Relaxed structures: WRhCo2

One point defect at a time was put into WRhCo2: Co vacancy (site 3 of 3); W-on-Rh antisite; Rh-on-W antisite (site 1 of 2). The perfect cell has 32 atoms. Its lattice was held, and the atoms relaxed.

WRhCo2 (Amm2), spin-polarized, relaxed in PBEsol:
{"group": "Amm2", "cell": {"a": 4.137, "b": 5.211, "c": 9.038}, "sites": [["Co", "2a", 0, 0, 0.5085], ["Co", "2b", 0.5, 0, 0.8391], ["Co", "4d", 0, 0.2454, 0.762], ["Rh", "4e", 0.5, 0.2443, 0.5954], ["W", "2a", 0, 0, 0.0007], ["W", "2b", 0.5, 0, 0.3428]]}

A neutral Co vacancy (site 3 of 3) in WRhCo2 (Amm2), 32-atom cell, spin-polarized, relaxed in PBEsol:
31
Lattice="-4.1366 5.2108 0 4.1366 5.2108 0 0 0 -9.0377" pbc="T T T"
W -2.068 2.606 -7.621
W 2.068 2.606 -7.621
Co -2.065 5.206 -7.584
Co 2.065 5.206 -7.584
Co 0 1.268 -6.904
Co 0 3.928 -6.882
Co 0 6.49 -6.868
Co 0 9.147 -6.887
Rh -2.073 3.942 -5.371
Rh 2.073 3.942 -5.371
Rh -2.059 6.491 -5.38
Rh 2.059 6.491 -5.38
Co 0 0.015 -4.636
Co 0 5.216 -4.572
W 0 2.596 -4.518
W 0 7.846 -4.46
Co -2.058 2.615 -3.07
Co 2.058 2.615 -3.07
W -2.109 5.191 -3.091
W 2.109 5.191 -3.091
Co 0 3.904 -2.373
Co 0 6.519 -2.375
Co 0 1.359 -2.347
Rh -2.1 3.889 -0.895
Rh 2.1 3.889 -0.895
Rh -2.053 6.547 -0.875
Rh 2.053 6.547 -0.875
Co 0 2.59 -0.086
W 0 5.185 -0.008
Co 0 7.787 -0.044
W 0 10.408 -0.027

A neutral W-on-Rh antisite in WRhCo2 (Amm2), 32-atom cell, spin-polarized, relaxed in PBEsol:
32
Lattice="-4.1366 5.2108 0 4.1366 5.2108 0 0 0 -9.0377" pbc="T T T"
W -2.068 2.606 -7.632
W 2.068 2.609 -7.627
Co -2.068 5.193 -7.603
Co 2.068 5.201 -7.575
Co -0.015 1.271 -6.886
Co -0.006 3.935 -6.887
Co 0.015 6.482 -6.886
Co 0.006 9.146 -6.887
Rh -2.068 3.929 -5.397
Rh 2.068 3.94 -5.382
W -2.068 6.478 -5.402
Rh 2.068 6.48 -5.386
Co 0.015 5.218 -4.591
Co 4.122 5.218 -4.591
W -0.016 2.622 -4.507
W 0.016 7.833 -4.507
Co -2.068 2.605 -3.053
Co 2.068 2.609 -3.062
W -2.068 5.218 -3.099
W 2.068 5.209 -3.092
Co -0.003 1.333 -2.363
Co 0.003 3.887 -2.353
Co 0.003 6.544 -2.363
Co -0.003 9.098 -2.353
Rh -2.068 3.873 -0.864
Rh 2.068 3.878 -0.865
Rh -2.068 6.543 -0.866
Rh 2.068 6.54 -0.858
Co -0.002 2.599 -0.086
Co 0.002 7.81 -0.086
W 0.001 5.209 -0.01
W 4.135 5.209 -0.01

A neutral Rh-on-W antisite (site 1 of 2) in WRhCo2 (Amm2), 32-atom cell, spin-polarized, relaxed in PBEsol:
{"group": "Cmm2", "cell": {"a": 8.273, "b": 10.422, "c": 9.038}, "sites": [["Co", "2a", 0, 0, 0.5083], ["Co", "2b", 0, 0.5, 0.5072], ["Co", "4c", 0.25, 0.25, 0.3392], ["Co", "4d", 0.2494, 0.5, 0.8415], ["Co", "4e", 0, 0.1235, 0.7614], ["Co", "4e", 0, 0.1275, 0.2622], ["Co", "4e", 0, 0.2503, 0.0084], ["Co", "4e", 0, 0.3722, 0.2616], ["Co", "4e", 0, 0.378, 0.7621], ["Rh", "2a", 0, 0, 0.0018], ["Rh", "8f", 0.2493, 0.3735, 0.0944], ["Rh", "8f", 0.2498, 0.3779, 0.5954], ["W", "2b", 0, 0.5, 0.0007], ["W", "4c", 0.25, 0.25, 0.8424], ["W", "4d", 0.2496, 0.5, 0.3432], ["W", "4e", 0, 0.2494, 0.5012]]}
